Relaxed structures: BeCdHgTe3

In BeCdHgTe3, every Te atom was replaced by S or Se. Each began in the structure of BeCdHgTe3, and the atoms and the lattice relaxed within its symmetry.

BeCdHgTe3 (Cm), relaxed in rSCAN (VASP):
{"group": "Cm", "cell": {"a": 14.644, "b": 4.387, "c": 6.338, "beta": 115.57}, "sites": [["Be", "2a", 0.1671, 0.5, 0.6637], ["Cd", "2a", 0.006, 0, 0.0053], ["Hg", "2a", 0.3262, 0, 0.3224], ["Te", "2a", 0.0154, 0.5, 0.2928], ["Te", "2a", 0.166, 0, 0.8674], ["Te", "2a", 0.3192, 0.5, 0.5984]]}

BeCdHgTe3 (Cm), relaxed in TM (VASP):
{"group": "Cm", "cell": {"a": 14.507, "b": 4.322, "c": 6.309, "beta": 115.65}, "sites": [["Be", "2a", 0.1673, 0.5, 0.6652], ["Cd", "2a", 0.0065, 0, 0.005], ["Hg", "2a", 0.3253, 0, 0.3199], ["Te", "2a", 0.0157, 0.5, 0.295], ["Te", "2a", 0.166, 0, 0.8654], ["Te", "2a", 0.3192, 0.5, 0.5995]]}

BeCdHgSe3 (Cm), relaxed in rSCAN (VASP):
{"group": "Cm", "cell": {"a": 13.618, "b": 4.052, "c": 5.927, "beta": 115.67}, "sites": [["Be", "2a", 0.1672, 0.5, 0.6615], ["Cd", "2a", 0.0074, 0, 0.0066], ["Hg", "2a", 0.3244, 0, 0.3181], ["Se", "2a", 0.0185, 0.5, 0.3008], ["Se", "2a", 0.1651, 0, 0.8581], ["Se", "2a", 0.3175, 0.5, 0.6049]]}

BeCdHgSe3 (Cm), relaxed in TM (VASP):
{"group": "Cm", "cell": {"a": 13.544, "b": 3.996, "c": 5.936, "beta": 115.77}, "sites": [["Be", "2a", 0.1675, 0.5, 0.6627], ["Cd", "2a", 0.0081, 0, 0.0068], ["Hg", "2a", 0.3229, 0, 0.3144], ["Se", "2a", 0.0188, 0.5, 0.3036], ["Se", "2a", 0.165, 0, 0.856], ["Se", "2a", 0.3178, 0.5, 0.6065]]}
